Relaxed structures: CoPtPdNi5

A uniaxial stress strained CoPtPdNi5 along [110]. Positive strain is tensile. Indices refer to the conventional cell of the ordered crystal (P4/mmm). The atoms and the rest of the lattice relaxed, so that the only stress is the imposed one.

CoPtPdNi5 (P4/mmm), -1% uniaxial strain along [110], spin-polarized, relaxed in PBEsol (VASP):
{"group": "Cmmm", "cell": {"a": 5.135, "b": 5.186, "c": 6.955}, "sites": [["Co", "2d", 0, 0, 0.5], ["Ni", "2c", 0, 0.5, 0.5], ["Ni", "8m", 0.25, 0.25, 0.2693], ["Pd", "2b", 0, 0.5, 0], ["Pt", "2a", 0, 0, 0]]}

CoPtPdNi5 (P4/mmm), -0.5% uniaxial strain along [110], spin-polarized, relaxed in PBEsol (VASP):
{"group": "Cmmm", "cell": {"a": 5.161, "b": 5.186, "c": 6.931}, "sites": [["Co", "2d", 0, 0, 0.5], ["Ni", "2c", 0, 0.5, 0.5], ["Ni", "8m", 0.25, 0.25, 0.2694], ["Pd", "2b", 0, 0.5, 0], ["Pt", "2a", 0, 0, 0]]}

CoPtPdNi5 (P4/mmm), +0.5% uniaxial strain along [110], spin-polarized, relaxed in PBEsol (VASP):
{"group": "Cmmm", "cell": {"a": 5.188, "b": 5.213, "c": 6.882}, "sites": [["Co", "2d", 0, 0, 0.5], ["Ni", "2c", 0, 0.5, 0.5], ["Ni", "8m", 0.25, 0.25, 0.2697], ["Pd", "2b", 0, 0.5, 0], ["Pt", "2a", 0, 0, 0]]}

CoPtPdNi5 (P4/mmm), +1% uniaxial strain along [110], spin-polarized, relaxed in PBEsol (VASP):
{"group": "Cmmm", "cell": {"a": 5.189, "b": 5.239, "c": 6.857}, "sites": [["Co", "2d", 0, 0, 0.5], ["Ni", "2c", 0, 0.5, 0.5], ["Ni", "8m", 0.25, 0.25, 0.2698], ["Pd", "2b", 0, 0.5, 0], ["Pt", "2a", 0, 0, 0]]}

CoPtPdNi5 (P4/mmm), +1% uniaxial strain along [110], other dimensions held, spin-polarized, relaxed in PBEsol (VASP):
{"group": "Cmmm", "cell": {"a": 5.187, "b": 5.239, "c": 6.907}, "sites": [["Co", "2d", 0, 0, 0.5], ["Ni", "2c", 0, 0.5, 0.5], ["Ni", "8m", 0.25, 0.25, 0.2696], ["Pd", "2b", 0, 0.5, 0], ["Pt", "2a", 0, 0, 0]]}
